Computed properties of IrCu11 (P-62m)

IrCu11 was built from IrCo11 (P-62m; itself made from Co by substitution) by replacing Co by Cu.

r2SCAN: meta-GGA DFT (VASP), gave the structure
SevenNet-l3i5: machine-learned potential, relaxed for itself
BEEF-vdW: plane-wave DFT (VASP), relaxed for itself

Computing times, on virtual CPUs of a shared AMD EPYC server
Method | k-points | One run
r2SCAN (VASP) | 8×8×4 | not given
r2SCAN (GPAW) | 8×8×4 | 3.7 min on 8 CPUs
BEEF-vdW (VASP) | 8×8×4 | not given
SevenNet-l3i5 | n/a | 1 s on 1 CPU
One run is the wall time to compute the 12-atom cell from scratch, at fixed geometry with those k-points, plus any analysis of its bands, orbitals and charges, which differs between methods.

BEEF-vdW is a GGA with nonlocal correlation for dispersion forces, fitted with surface chemistry in mind. The density of states is a broadened average over interpolated bands, and can be 20% or more from the value at the Fermi level itself.

{"space_group": "P-62m (No. 189)", "abc_angstrom": [4.423, 4.423, 8.369], "angles": [90, 90, 120], "sites": [["Cu", "6i", 0, 0.3335, 0.254], ["Cu", "1b", 0, 0, 0.5], ["Cu", "2d", 0.3333, 0.6667, 0.5], ["Cu", "2c", 0.3333, 0.6667, 0], ["Ir", "1a", 0, 0, 0]]}

Method | Formation energy (eV/atom) | Volume per atom (Å³) | Bulk modulus (GPa) | Density of states within 0.4 eV of E_F (states/eV per atom)
r2SCAN | 0.043 | 11.82 | n/a | 0.40
SevenNet-l3i5 | 0.053 | 12.19 | 166 | n/a
BEEF-vdW | 0.043 | 12.58 | n/a | 0.43

It has no band gap in r2SCAN, and the states at the Fermi level are mainly Cu d and Ir d.

At 0 K, SevenNet-l3i5 finds no imaginary vibration in a supercell of 48 atoms. In r2SCAN it is unstable against its elements.